Relaxed structures: Ba2Pt5Ga4

One point defect at a time was put into Ba2Pt5Ga4: Ba vacancy; Pt vacancy (site 1 of 3); Pt vacancy (site 2 of 3). The perfect cell has 33 atoms. Its lattice was held, and the atoms relaxed.

Ba2Pt5Ga4 (Fmmm), relaxed in r2SCAN:
{"group": "Fmmm", "cell": {"a": 5.764, "b": 10.266, "c": 15.344}, "sites": [["Ba", "8i", 0, 0, 0.368], ["Ga", "16m", 0, 0.1656, 0.1265], ["Pt", "4a", 0, 0, 0], ["Pt", "8e", 0.25, 0.25, 0], ["Pt", "8f", 0.25, 0.25, 0.25]]}

Ba2Pt5Ga4 (Fmmm), relaxed in PBEsol:
{"group": "Fmmm", "cell": {"a": 5.709, "b": 10.074, "c": 15.378}, "sites": [["Ba", "8i", 0, 0, 0.3694], ["Ga", "16m", 0, 0.164, 0.1272], ["Pt", "4a", 0, 0, 0], ["Pt", "8e", 0.25, 0.25, 0], ["Pt", "8f", 0.25, 0.25, 0.25]]}

A neutral Ba vacancy in Ba2Pt5Ga4 (Fmmm), 33-atom cell, relaxed in r2SCAN:
{"group": "Fmm2", "cell": {"a": 10.266, "b": 17.291, "c": 15.344}, "sites": [["Ba", "4a", 0, 0, 0.0613], ["Ba", "8c", 0, 0.1634, 0.7991], ["Ba", "8c", 0, 0.165, 0.5288], ["Ga", "8d", 0.1648, 0, 0.5399], ["Ga", "8d", 0.1952, 0, 0.7917], ["Ga", "16e", 0.152, 0.1554, 0.2936], ["Ga", "16e", 0.1685, 0.1718, 0.039], ["Pt", "4a", 0, 0, 0.6697], ["Pt", "8b", 0.25, 0.25, 0.1748], ["Pt", "8b", 0.25, 0.25, 0.4072], ["Pt", "8c", 0, 0.1724, 0.162], ["Pt", "16e", 0.2426, 0.0865, 0.6633], ["Pt", "16e", 0.2496, 0.0836, 0.9203]]}

A neutral Ba vacancy in Ba2Pt5Ga4 (Fmmm), 33-atom cell, relaxed in PBEsol:
{"group": "Fmm2", "cell": {"a": 10.074, "b": 17.127, "c": 15.378}, "sites": [["Ba", "4a", 0, 0, 0.0592], ["Ba", "8c", 0, 0.164, 0.7975], ["Ba", "8c", 0, 0.1653, 0.5311], ["Ga", "8d", 0.161, 0, 0.5395], ["Ga", "8d", 0.1925, 0, 0.7918], ["Ga", "16e", 0.151, 0.1551, 0.2943], ["Ga", "16e", 0.167, 0.1719, 0.0383], ["Pt", "4a", 0, 0, 0.6716], ["Pt", "8b", 0.25, 0.25, 0.1745], ["Pt", "8b", 0.25, 0.25, 0.4071], ["Pt", "8c", 0, 0.1716, 0.1625], ["Pt", "16e", 0.2443, 0.0861, 0.663], ["Pt", "16e", 0.2492, 0.0834, 0.9204]]}

A neutral Pt vacancy (site 1 of 3) in Ba2Pt5Ga4 (Fmmm), 33-atom cell, relaxed in r2SCAN (doubtful: the result may have an error that comes from the set-up or the analysis):
{"group": "Fmmm", "cell": {"a": 10.266, "b": 15.344, "c": 17.291}, "sites": [["Ba", "8h", 0, 0.1324, 0.5], ["Ba", "16m", 0, 0.133, 0.1679], ["Ga", "16o", 0.1529, 0.1246, 0], ["Ga", "32p", 0.1666, 0.1263, 0.3342], ["Pt", "8d", 0.25, 0, 0.25], ["Pt", "8f", 0.25, 0.25, 0.25], ["Pt", "8i", 0, 0, 0.3287], ["Pt", "16j", 0.25, 0.25, 0.0819], ["Pt", "16n", 0.2499, 0, 0.0814]]}

A neutral Pt vacancy (site 1 of 3) in Ba2Pt5Ga4 (Fmmm), 33-atom cell, relaxed in PBEsol (doubtful: the result may have an error that comes from the set-up or the analysis):
{"group": "Fmmm", "cell": {"a": 10.074, "b": 15.378, "c": 17.127}, "sites": [["Ba", "8h", 0, 0.1312, 0.5], ["Ba", "16m", 0, 0.1321, 0.1681], ["Ga", "16o", 0.1496, 0.1243, 0], ["Ga", "32p", 0.165, 0.1273, 0.3342], ["Pt", "8d", 0.25, 0, 0.25], ["Pt", "8f", 0.25, 0.25, 0.25], ["Pt", "8i", 0, 0, 0.3284], ["Pt", "16j", 0.25, 0.25, 0.0815], ["Pt", "16n", 0.2477, 0, 0.4189]]}

A neutral Pt vacancy (site 2 of 3) in Ba2Pt5Ga4 (Fmmm), 33-atom cell, relaxed in r2SCAN (doubtful: the result may have an error that comes from the set-up or the analysis):
{"group": "C2/m", "cell": {"a": 10.266, "b": 15.344, "c": 10.055, "beta": 120.7}, "sites": [["Ba", "4h", 0, 0.3679, 0.5], ["Ba", "8j", 0.1669, 0.1321, 0.834], ["Ga", "8j", 0.001, 0.372, 0.1647], ["Ga", "8j", 0.1637, 0.1272, 0.5013], ["Ga", "8j", 0.1656, 0.1211, 0.1654], ["Pt", "2b", 0, 0.5, 0], ["Pt", "2c", 0, 0, 0.5], ["Pt", "4g", 0, 0.2431, 0], ["Pt", "4i", 0.1629, 0.5, 0.8298], ["Pt", "4i", 0.1724, 0.5, 0.3272], ["Pt", "4i", 0.1769, 0, 0.3395], ["Pt", "8j", 0.1677, 0.2489, 0.3339]]}

A neutral Pt vacancy (site 2 of 3) in Ba2Pt5Ga4 (Fmmm), 33-atom cell, relaxed in PBEsol (doubtful: the result may have an error that comes from the set-up or the analysis):
{"group": "C2/m", "cell": {"a": 10.074, "b": 15.378, "c": 9.935, "beta": 120.46}, "sites": [["Ba", "4h", 0, 0.3688, 0.5], ["Ba", "8j", 0.1669, 0.1309, 0.8338], ["Ga", "8j", 0.0009, 0.3714, 0.8355], ["Ga", "8j", 0.1623, 0.1279, 0.5012], ["Ga", "8j", 0.167, 0.122, 0.1655], ["Pt", "2b", 0, 0.5, 0], ["Pt", "2c", 0, 0, 0.5], ["Pt", "4g", 0, 0.2437, 0], ["Pt", "4i", 0.162, 0.5, 0.828], ["Pt", "4i", 0.1722, 0.5, 0.3271], ["Pt", "4i", 0.1775, 0, 0.3402], ["Pt", "8j", 0.1674, 0.2489, 0.3336]]}
